Relaxed structures: BeCl2

One point defect at a time was put into BeCl2: Be vacancy; Be interstitial. The perfect cell has 30 atoms. Its lattice was held, and the atoms relaxed.

A neutral Be vacancy in BeCl2 (Ibam), 30-atom cell, spin-polarized, relaxed in r2SCAN+D3(BJ) (VASP):
{"group": "C2", "cell": {"a": 16.285, "b": 9.684, "c": 11.528, "beta": 134.56}, "sites": [["Be", "2b", 0, 0.1031, 0.5], ["Be", "4c", 0.0898, 0.5986, 0.382], ["Be", "4c", 0.105, 0.6002, 0.9123], ["Be", "4c", 0.198, 0.1024, 0.7942], ["Be", "4c", 0.2168, 0.0976, 0.3246], ["Cl", "4c", 0.0363, 0.7152, 0.1944], ["Cl", "4c", 0.0509, 0.4823, 0.7244], ["Cl", "4c", 0.0565, 0.9897, 0.6916], ["Cl", "4c", 0.0702, 0.1985, 0.1986], ["Cl", "4c", 0.1413, 0.2174, 0.6031], ["Cl", "4c", 0.1425, 0.7113, 0.5715], ["Cl", "4c", 0.1464, 0.9982, 0.1232], ["Cl", "4c", 0.1621, 0.486, 0.1034], ["Cl", "4c", 0.2308, 0.4836, 0.487], ["Cl", "4c", 0.2443, 0.7175, 0.0142]]}

A neutral Be vacancy in BeCl2 (Ibam), 30-atom cell, spin-polarized, relaxed in rev-vdW-DF2 (VASP):
{"group": "C2", "cell": {"a": 16.26, "b": 9.682, "c": 11.518, "beta": 134.3}, "sites": [["Be", "2b", 0, 0.1037, 0.5], ["Be", "4c", 0.0932, 0.5978, 0.3866], ["Be", "4c", 0.1026, 0.6001, 0.91], ["Be", "4c", 0.1989, 0.1029, 0.7952], ["Be", "4c", 0.2124, 0.0974, 0.3167], ["Cl", "4c", 0.0394, 0.7151, 0.1982], ["Cl", "4c", 0.0484, 0.4806, 0.722], ["Cl", "4c", 0.0568, 0.9902, 0.6925], ["Cl", "4c", 0.0679, 0.2029, 0.197], ["Cl", "4c", 0.1419, 0.2182, 0.6034], ["Cl", "4c", 0.1446, 0.7104, 0.5762], ["Cl", "4c", 0.1465, 0.9948, 0.1183], ["Cl", "4c", 0.1609, 0.4859, 0.1024], ["Cl", "4c", 0.2351, 0.4833, 0.493], ["Cl", "4c", 0.2423, 0.7186, 0.0119]]}

A neutral Be interstitial in BeCl2 (Ibam), 30-atom cell, relaxed in r2SCAN+D3(BJ) (VASP):
31
Lattice="-7.7159 4.8418 2.6005 7.7159 4.8418 -2.6005 -2.572 -4.8418 -7.8014" pbc="T T T"
Cl -1.462 -3.933 -7.887
Cl 3.947 0.763 -7.897
Cl 0.808 -1.215 -7.604
Cl -1.326 0.998 -7.545
Be -2.579 4.638 -6.597
Be -5.113 -0.004 -6.423
Be -0.488 -0.35 -6.255
Be 1.025 0.718 -5.226
Cl -4.11 1.31 -5.235
Cl 2.45 1.765 -5.184
Cl -1.429 3.63 -5.243
Cl -1.701 -1.436 -5.099
Cl -6.072 -1.038 -4.992
Cl 3.935 4.411 -5.004
Be -0.389 -0.339 -4.067
Be -2.615 4.646 -3.929
Be -5.079 0.268 -3.787
Be 2.561 5.131 -3.722
Cl -0.963 1.126 -2.756
Cl -3.626 3.507 -2.569
Cl 1.477 3.855 -2.565
Cl -1.615 5.826 -2.611
Cl -6.338 1.222 -2.506
Cl 3.51 6.139 -2.228
Be -0.01 -0.087 -1.441
Be -2.629 4.705 -1.259
Be 2.41 4.871 -1.088
Cl -6.804 3.556 -0.186
Cl -1.14 8.486 -0.157
Cl -1.48 3.684 0.071
Cl -3.735 5.773 0.069

A neutral Be interstitial in BeCl2 (Ibam), 30-atom cell, relaxed in rev-vdW-DF2 (VASP):
31
Lattice="-7.6992 4.8411 2.6113 7.6992 4.8411 -2.6113 -2.5664 -4.8411 -7.8338" pbc="T T T"
Cl -1.455 -3.928 -7.916
Cl 3.929 0.764 -7.928
Cl 0.807 -1.233 -7.641
Cl -1.327 0.998 -7.574
Be -2.577 4.636 -6.624
Be -5.106 -0.004 -6.451
Be -0.484 -0.355 -6.281
Be 1.035 0.715 -5.252
Cl -4.099 1.316 -5.26
Cl -1.42 3.626 -5.265
Cl 2.46 1.781 -5.21
Cl -1.704 -1.438 -5.114
Cl -6.071 -1.04 -5.013
Cl 3.937 4.422 -5.028
Be -0.379 -0.339 -4.082
Be -2.608 4.645 -3.944
Be -5.071 0.272 -3.805
Be 2.555 5.133 -3.737
Cl -0.954 1.136 -2.77
Cl -3.625 3.502 -2.58
Cl 1.467 3.849 -2.58
Cl -1.605 5.829 -2.621
Cl -6.336 1.226 -2.515
Cl 3.511 6.138 -2.234
Be -0.009 -0.085 -1.445
Be -2.625 4.704 -1.263
Be 2.404 4.864 -1.093
Cl -6.784 3.546 -0.179
Cl -1.149 8.483 -0.158
Cl -1.475 3.677 0.072
Cl -3.737 5.776 0.067
